Relaxed structures: MnB2

One point defect at a time was put into MnB2: B vacancy; Mn vacancy; N interstitial. The perfect cell has 24 atoms. Its lattice was held, and the atoms relaxed.

A neutral N interstitial in MnB2 (P6/mmm), 24-atom cell, spin-polarized, not the ground state, relaxed in PBE (VASP):
25
Lattice="0 0 5.866 5.9685 0 0 -2.9842 5.1689 0" pbc="T T T"
Mn 2.935 0.023 0.032
Mn 1.495 2.518 0.021
Mn 2.893 5.108 0.005
Mn -1.473 2.583 0.081
B 1.511 4.307 1.284
B 4.517 0.871 1.438
B 3.054 1.756 1.361
B 0 3.428 1.394
B 3.025 3.463 1.43
B 0.045 1.701 1.51
B -1.473 4.333 1.508
B 1.571 0.89 1.853
Mn 1.504 2.87 2.72
Mn 0.265 4.99 2.731
Mn -1.419 2.61 2.944
Mn 2.827 5.063 2.893
N 1.97 1.116 3.356
B 2.961 1.696 4.301
B 4.431 0.831 4.403
B -0.014 3.422 4.407
B 2.949 3.401 4.402
B 1.463 4.276 4.439
B -0.093 1.717 4.541
B -1.529 4.209 4.543
B 1.313 0.743 4.594
